Relaxed structures: AlGaO3

Films of AlGaO3 with (11-20) faces were cut to different thicknesses. Each has the bulk's composition, and bare surfaces. The in-plane lattice was held at the bulk's, and all atoms relaxed.

The (11-20) surface of AlGaO3 (R3c), 4.9 Å film, relaxed in PBEsol (Quantum ESPRESSO):
20
Lattice="7.1629 0.0003 0 -0.4782 5.2093 0 0 0 17.3636" pbc="T T F"
O 1.706 2.644 6.551
O 6.373 0.686 6.717
O 3.887 4.408 6.875
Ga 4.52 1.028 7.372
Ga 0.805 1.366 7.436
Al 2.208 3.99 7.564
Al 5.65 4.285 7.58
O 0.286 4.36 8.042
O 2.762 0.688 8.088
O 5.226 2.593 8.208
O 4.987 5.197 9.155
O 0.525 1.756 9.322
O 2.523 3.292 9.276
Al 2.447 1.386 9.799
Al 5.889 1.681 9.783
Ga 0.566 3.971 9.927
Ga 4.281 3.633 9.992
O 4.126 1.803 10.489
O 6.134 3.291 10.646
O 1.945 0.039 10.812

The (11-20) surface of AlGaO3 (R3c), 7.3 Å film, relaxed in PBEsol (Quantum ESPRESSO):
30
Lattice="7.1629 0.0003 0 -0.4782 5.2093 0 0 0 19.8087" pbc="T T F"
O 1.729 2.663 6.475
O 6.399 0.691 6.71
O 3.892 4.462 6.829
Ga 0.816 1.401 7.357
Ga 4.553 1.048 7.469
Al 2.23 4.026 7.467
Al 5.643 4.276 7.571
O 0.288 4.301 8.016
O 2.739 0.71 8.123
O 5.2 2.613 8.306
O 2.556 3.307 9.149
O 4.973 5.203 9.083
O 0.511 1.75 9.262
Al 2.363 1.513 9.809
Ga 0.633 3.716 9.793
Al 5.944 1.513 9.999
Ga 4.215 3.716 10.016
O 4.092 1.75 10.547
O 6.138 3.307 10.66
O 1.391 5.203 10.726
O 1.619 2.613 11.503
O 6.32 0.71 11.686
O 3.869 4.301 11.793
Al 2.061 4.275 12.238
Ga 0.971 1.048 12.34
Al 5.812 4.026 12.341
Ga 4.397 1.401 12.452
O 0.311 4.461 12.98
O 2.818 0.691 13.098
O 5.311 2.663 13.333

The (11-20) surface of AlGaO3 (R3c), 9.8 Å film, relaxed in PBEsol (Quantum ESPRESSO):
40
Lattice="7.1629 0.0003 0 -0.4782 5.2093 0 0 0 22.2538" pbc="T T F"
O 1.736 2.682 6.455
O 6.415 0.701 6.708
O 3.897 4.463 6.828
Ga 0.833 1.422 7.347
Ga 4.542 1.041 7.471
Al 2.223 4.032 7.471
Al 5.666 4.292 7.567
O 0.294 4.289 8.048
O 2.729 0.713 8.134
O 5.206 2.617 8.314
O 5.449 0.008 9.06
O 2.562 3.307 9.136
O 0.516 1.756 9.237
Ga 0.662 3.741 9.849
Al 2.327 1.504 9.856
Al 5.964 1.557 9.922
Ga 4.22 3.702 9.956
O 4.094 1.74 10.53
O 6.124 3.331 10.684
O 1.387 5.197 10.836
O 1.626 2.592 11.418
O 6.363 0.726 11.57
O 3.855 4.345 11.724
Ga 4.459 1.098 12.298
Al 5.725 4.161 12.332
Ga 0.901 1.137 12.405
Al 2.088 4.109 12.398
O 0.277 4.361 13.016
O 2.801 0.703 13.118
O 5.21 2.612 13.194
O 5.445 0.013 13.94
O 2.49 3.318 14.12
O 0.533 1.685 14.206
Al 5.905 1.688 14.686
Al 2.462 1.427 14.783
Ga 4.303 3.646 14.783
Ga 0.594 4.026 14.907
O 4.136 1.858 15.425
O 6.176 3.306 15.545
O 1.975 0.077 15.799
